Computed properties of Fe3NiN4 (P-43m)

Fe3NiN4 was derived from CoN (F-43m) by replacing 75% of the Co by Fe in an ordered pattern, then replacing Co by Ni.

Method
We optimised the atoms and lattice with plane-wave r2SCAN in VASP, keeping the symmetry. For comparison we relaxed it with PBEsol (GPAW) and the machine-learned potential PET-OMat-S.

Computing times, on virtual CPUs of a shared Intel Xeon server
Method | k-points | One run
r2SCAN (VASP) | 9×9×9 | not given
PBEsol (GPAW) | 9×9×9 | 2.1 min on 2 CPUs
MVS (VASP) | 9×9×9 | not given
rSCAN (VASP) | 9×9×9 | not given
HSE06 (VASP) | 8×8×8 | not given
RPA@PBEsol (VASP) | n/a | not given
PET-OMat-S | n/a | under 1 s on 1 CPU
PBEsol+DMFT (w2dynamics) | 16×16×16 | not given
One run is the wall time to compute the 8-atom cell from scratch, at fixed geometry with those k-points, plus any analysis of its bands, orbitals and charges, which differs between methods. HSE06 (VASP) takes its exact exchange from every second k-point along each axis. The RPA's time for a cell covers about twenty starts of its program, on the primitive cell and several k-meshes, which count as one run. DMFT's k-points and times are for primitive cells, which can have fewer atoms, and one run covers its bands and all the iterations of its loop.

The properties listed below are for a state with no moment on Fe or Ni. Optical values are for the mean permittivity over polarisations, from direct transitions, broadened by 0.1 eV or more, and lack excitons, local fields and phonons. They have a k-mesh of their own (22×22×22), which can leave them a few per cent off. Free electrons have Gaussian fillings of 0.2 eV here, and an assumed damping of 0.1 eV. In tests on known metals, the reflectance of orange or red light was typically 5 points off, but up to 30 in coloured ones such as copper and gold.

Structure
The crystal is cubic (P-43m). Its primitive cell in JSON:
{"lattice_angstrom": [[-4.2269, 0.0, 0.0], [0.0, -4.2269, 0.0], [0.0, 0.0, 4.2269]], "species": ["N", "N", "N", "N", "Fe", "Fe", "Fe", "Ni"], "fractional": [[0.2416, 0.2416, 0.2584], [0.2416, 0.7584, 0.7416], [0.7584, 0.2416, 0.7416], [0.7584, 0.7584, 0.2584], [0.0, 0.0, 0.0], [0.0, 0.5, 0.5], [0.5, 0.0, 0.5], [0.5, 0.5, 0.0]]}

Stability
At 0 K, PET-OMat-S finds it unstable, with imaginary vibration in a supercell of 64 atoms (down to 58i cm⁻¹). The RPA's numerical error is about 5 meV per atom in a crystal with a clear gap and 15 in one without (40 in a magnetic metal), or at times three times that, so it doesn't resolve smaller differences. Its formation energies count from magnetic elements whose own energies can be 0.1 to 0.2 eV per atom off. In RPA@PBEsol (VASP), at the r2SCAN geometry and so with some strain energy, this crystal's formation energy from the elements is 0.180 eV/atom.

Properties
Property | Method and value
Formation energy (eV/atom) | r2SCAN gives 0.006, PBEsol gives −0.125, PET-OMat-S gives −0.101
Volume per atom (Å³) | r2SCAN gives 9.44, PBEsol gives 9.39, PET-OMat-S gives 9.59
Reflectance at 589 nm (%) | r2SCAN gives 66.4, PBEsol gives 67.2
Refractive index at 589 nm | r2SCAN gives 2.66, PBEsol gives 2.38

It has no band gap in r2SCAN, and the states at the Fermi level are mainly Fe d and Ni d. It has none in HSE06 either. In VASP, PBEsol gives a formation energy of −0.203 eV/atom (while in GPAW it gives −0.125 eV/atom) and a refractive index at 589 nm of 2.70 (while in GPAW it gives 2.38). Dynamical mean-field theory (PBEsol+DMFT in w2dynamics; U = 7.2 eV and J = 0.82 eV on Fe d; U = 8.9 eV and J = 0.93 eV on Ni d; a static U of 6 eV on N p) describes the paramagnet at 600 K. Such results depend on U and J, and some true Mott insulators stay metals. The paramagnet is a Fermi liquid. It has a mass enhancement of 1.4 and no large unscreened d moment.